Computed properties of HfZrMo2S4Se4 (C2/m)

This crystal was modelled from HfTiS2Se2 (P-3m1; itself made from HfS2 by substitution) by replacing 50% of the Hf by Zr in an ordered pattern, then replacing Ti by Mo.

The geometry is from rev-vdW-DF2 (VASP, 500 eV cutoff) under symmetry constraints. Single-point runs followed with r2SCAN+rVV10 (VASP).

Computing times, on virtual CPUs of a shared Intel Xeon server
Method | k-points | One run
rev-vdW-DF2 (VASP) | 8×5×8 | not given
r2SCAN+rVV10 (VASP) | 8×5×8 | not given
PBEsol+DMFT (w2dynamics) | 10×6×10 | 16 min on 16 CPUs
One run is the wall time to compute the 12-atom cell from scratch, at fixed geometry with those k-points, plus any analysis of its bands, orbitals and charges, which differs between methods. DMFT's k-points and times are for primitive cells, which can have fewer atoms, and one run covers its bands and all the iterations of its loop.

A machine-learned potential finds that this structure, once disturbed, distorts and gains at least 9 meV per atom. The formation energy's elemental references include the S8 molecule. The density of states is a broadened average over interpolated bands, and can be 20% or more from the value at the Fermi level itself.

Property | Method and value
Formation energy (eV/atom) | rev-vdW-DF2 gives −0.999
Volume per atom (Å³) | rev-vdW-DF2 gives 20.76
Density of states within 0.4 eV of E_F (states/eV per atom) | rev-vdW-DF2 gives 0.35, r2SCAN+rVV10 gives 0.28

It has no band gap in rev-vdW-DF2, and the states at the Fermi level are mainly Mo d and S p. Dynamical mean-field theory (PBEsol+DMFT in w2dynamics; U = 3.2 eV and J = 0.53 eV on Mo d; a static U of 3 eV on S p and 3 eV on Se p) describes the paramagnet at 600 K. Such results depend on U and J, and some true Mott insulators stay metals. The paramagnet is a Fermi liquid. It has a mass enhancement of 1.1 and no large unscreened d moment.

The crystal is monoclinic (C2/m). Its primitive cell in POSCAR format:
HfZrMo2S4Se4
1.0
1.7267 2.9907 0
5.2537 -3.0332 0.0276
-3.5568 0.0598 -11.9064
S Mo Se Zr Hf
4 2 4 1 1
Direct
0.3181 0.9808 0.6362
0.8009 0.4687 0.6018
0.6819 0.0192 0.3638
0.1991 0.5313 0.3982
0.7521 0.8069 0.5042
0.2479 0.1931 0.4958
0.9283 0.2599 0.8567
0.4274 0.7522 0.8548
0.0717 0.7401 0.1433
0.5726 0.2478 0.1452
0 0 0
0.5 0.5 0